Relaxed structures: NiSi

Films of NiSi with (010) faces were cut to different thicknesses. Each has the bulk's composition, and bare surfaces. The in-plane lattice was held at the bulk's, and all atoms relaxed.

The (010) surface of NiSi (Pnma), 5.1 Å film, relaxed in PBE (VASP):
12
Lattice="5.6018 0 0 0 5.1433 0 0 0 16.391" pbc="T T F"
Ni 4.547 0.077 6.614
Si 2.416 0.896 6.6
Ni 3.856 2.649 6.614
Si 0.385 3.468 6.6
Si 5.117 1.63 8.196
Ni 1.731 2.532 8.196
Si 3.286 4.201 8.196
Ni 1.07 5.104 8.196
Ni 4.547 0.077 9.777
Si 2.416 0.896 9.791
Ni 3.856 2.649 9.777
Si 0.385 3.468 9.791

The (010) surface of NiSi (Pnma), 6.8 Å film, relaxed in PBE (VASP):
16
Lattice="5.6018 0 0 0 5.1433 0 0 0 18.0865" pbc="T T F"
Ni 4.54 0.068 6.63
Si 2.4 0.88 6.552
Ni 3.862 2.639 6.63
Si 0.401 3.452 6.552
Si 5.124 1.633 8.204
Ni 1.731 2.525 8.181
Si 3.279 4.205 8.204
Ni 1.07 5.096 8.181
Ni 4.532 0.047 9.905
Si 2.323 0.939 9.883
Ni 3.871 2.619 9.905
Si 0.478 3.51 9.883
Si 5.201 1.691 11.535
Ni 1.739 2.504 11.457
Si 3.201 4.263 11.535
Ni 1.062 5.076 11.457

The (010) surface of NiSi (Pnma), 8.5 Å film, relaxed in PBE (VASP):
20
Lattice="5.6018 0 0 0 5.1433 0 0 0 19.7821" pbc="T T F"
Ni 4.547 0.073 6.634
Si 2.4 0.895 6.567
Ni 3.856 2.645 6.634
Si 0.401 3.467 6.567
Si 5.128 1.641 8.193
Ni 1.729 2.53 8.21
Si 3.275 4.213 8.193
Ni 1.072 5.102 8.21
Ni 4.547 0.05 9.891
Si 2.336 0.923 9.891
Ni 3.856 2.622 9.891
Si 0.465 3.495 9.891
Si 5.128 1.641 11.589
Ni 1.729 2.53 11.572
Si 3.275 4.213 11.589
Ni 1.072 5.102 11.572
Ni 4.547 0.073 13.148
Ni 3.856 2.645 13.148
Si 2.4 0.895 13.215
Si 0.401 3.467 13.215

The (010) surface of NiSi (Pnma), 10.2 Å film, relaxed in PBE (VASP):
24
Lattice="5.6018 0 0 0 5.1433 0 0 0 21.4776" pbc="T T F"
Ni 4.546 0.073 6.649
Si 2.399 0.901 6.577
Ni 3.857 2.644 6.649
Si 0.402 3.472 6.577
Si 5.126 1.641 8.209
Ni 1.731 2.533 8.221
Si 3.277 4.213 8.209
Ni 1.069 5.104 8.221
Ni 4.547 0.052 9.915
Si 2.34 0.92 9.886
Ni 3.856 2.624 9.915
Si 0.461 3.492 9.886
Si 5.141 1.652 11.592
Ni 1.746 2.52 11.563
Si 3.262 4.223 11.592
Ni 1.055 5.091 11.563
Ni 4.532 0.039 13.256
Si 2.325 0.93 13.269
Ni 3.87 2.611 13.256
Si 0.476 3.502 13.269
Ni 1.745 2.499 14.829
Ni 1.056 5.071 14.829
Si 5.2 1.671 14.901
Si 3.203 4.243 14.901
